Crystal record: Cr4N (Pm-3m)

This crystal was derived from Mn4N (Pm-3m) by replacing Mn by Cr.

How was it computed?
VASP relaxed the cell in PBEsol, with PBE PAW potentials (N, Cr_pv), a 520 eV cutoff, Gaussian smearing of 0.1 eV. A copy was also relaxed with the machine-learned potential SevenNet-0, r2SCAN (VASP) and MS-PBEl (VASP).

Computing times, on virtual CPUs of a shared Intel Xeon server
Method | k-points | One run
PBEsol (VASP) | 11×11×11 | not given
r2SCAN+SOC (VASP) | 11×11×11 | not given
r2SCAN (VASP) | 11×11×11 | not given
MS-PBEl (VASP) | 11×11×11 | not given
RPA@PBEsol (VASP) | n/a | not given
SevenNet-0 | n/a | under 1 s on 1 CPU
PBEsol+DMFT (w2dynamics) | 18×18×18 | 10 min on 8 CPUs
One run is the wall time to compute the 5-atom cell from scratch, at fixed geometry with those k-points, plus any analysis of its bands, orbitals and charges, which differs between methods. The RPA's time for a cell covers about twenty starts of its program, on the primitive cell and several k-meshes, which count as one run. DMFT's k-points and times are for primitive cells, which can have fewer atoms, and one run covers its bands and all the iterations of its loop.

A machine-learned potential finds that this structure, once disturbed, distorts and gains at least 22 meV per atom. The properties listed below are for a state with no moment on Cr. MS-PBEl is a meta-GGA “made simple”, meant for molecules on metals. The density of states is a broadened average over interpolated bands, and can be 20% or more from the value at the Fermi level itself. A review of the runs doubts the formation energy from r2SCAN (VASP) and MS-PBEl (VASP), as a missing or small moment may come from starting with too little spin, or none.

Where are the atoms?
The crystal is cubic (Pm-3m). Its primitive cell in extended XYZ format, in Å:
5
Lattice="3.7319 0 0 0 3.7319 0 0 0 3.7319" pbc="T T T"
N 1.866 1.866 1.866
Cr 0 0 0
Cr 0 1.866 1.866
Cr 1.866 0 1.866
Cr 1.866 1.866 0

What does the calculation predict?
Property | PBEsol | SevenNet-0 | r2SCAN | MS-PBEl
Formation energy (eV/atom) | −0.172 | −0.287 | 0.179 | 0.212
Volume per atom (Å³) | 10.39 | 10.93 | 10.59 | 10.57
Bulk modulus (GPa) | 297 | 351 | 298 | n/a
Density of states at E_F (states/eV per atom) | 1.26 | n/a | 1.26 | 1.26
Shear modulus (GPa) | 118 | 72 | 96 | n/a
Debye temperature from elasticity (K) | 623 | 498 | 565 | n/a
Highest phonon at Γ (cm⁻¹) | 768 | 600 | 778 | n/a

It has no band gap in PBEsol, and the states at the Fermi level are mainly Cr d. Dynamical mean-field theory (PBEsol+DMFT in w2dynamics; U = 5.7 eV and J = 0.7 eV on Cr d; a static U of 6 eV on N p) describes the paramagnet at 600 K. Such results depend on U and J, and some true Mott insulators stay metals. The paramagnet is a metal whose quasiparticles are damped, so its mass enhancement is rough. It has a mass enhancement of 1.7 and unscreened d moments of up to 1.2 μB.

What is known of its stability?
At 0 K, PBEsol finds no imaginary vibration at the zone centre, though r2SCAN finds it unstable, with imaginary vibration at the zone centre (down to 92i cm⁻¹). The RPA's numerical error is about 5 meV per atom in a crystal with a clear gap and 15 in one without (40 in a magnetic metal), or at times three times that, so it doesn't resolve smaller differences. Its formation energies count from magnetic elements whose own energies can be 0.1 to 0.2 eV per atom off. In RPA@PBEsol (VASP), at the PBEsol geometry and so with some strain energy, this crystal's formation energy from the elements is −0.084 eV/atom.